Relaxed structures: Co3PdSi4

Hydrostatic pressure was applied to Co3PdSi4. The atoms and the lattice relaxed at each pressure.

Co3PdSi4 (R3), at 4 GPa, relaxed in PBEsol (VASP):
{"group": "R3", "cell": {"a": 6.287, "c": 7.832}, "sites": [["Co", "9b", 0.0306, 0.7641, 0.1151], ["Pd", "3a", 0, 0, 0.6449], ["Si", "3a", 0, 0, 0.3319], ["Si", "9b", 0.0991, 0.4032, 0.5593]]}

Co3PdSi4 (R3), at 8 GPa, relaxed in PBEsol (VASP):
{"group": "R3", "cell": {"a": 6.253, "c": 7.793}, "sites": [["Co", "9b", 0.0313, 0.7643, 0.115], ["Pd", "3a", 0, 0, 0.6454], ["Si", "3a", 0, 0, 0.3322], ["Si", "9b", 0.0989, 0.4032, 0.5591]]}

Co3PdSi4 (R3), at 12 GPa, relaxed in PBEsol (VASP):
{"group": "R3", "cell": {"a": 6.221, "c": 7.756}, "sites": [["Co", "9b", 0.0319, 0.7645, 0.1149], ["Pd", "3a", 0, 0, 0.6457], ["Si", "3a", 0, 0, 0.3324], ["Si", "9b", 0.0987, 0.4033, 0.559]]}

Co3PdSi4 (R3), at 16 GPa, relaxed in PBEsol (VASP):
{"group": "R3", "cell": {"a": 6.192, "c": 7.722}, "sites": [["Co", "9b", 0.0323, 0.7647, 0.1148], ["Pd", "3a", 0, 0, 0.646], ["Si", "3a", 0, 0, 0.3326], ["Si", "9b", 0.0986, 0.4033, 0.559]]}
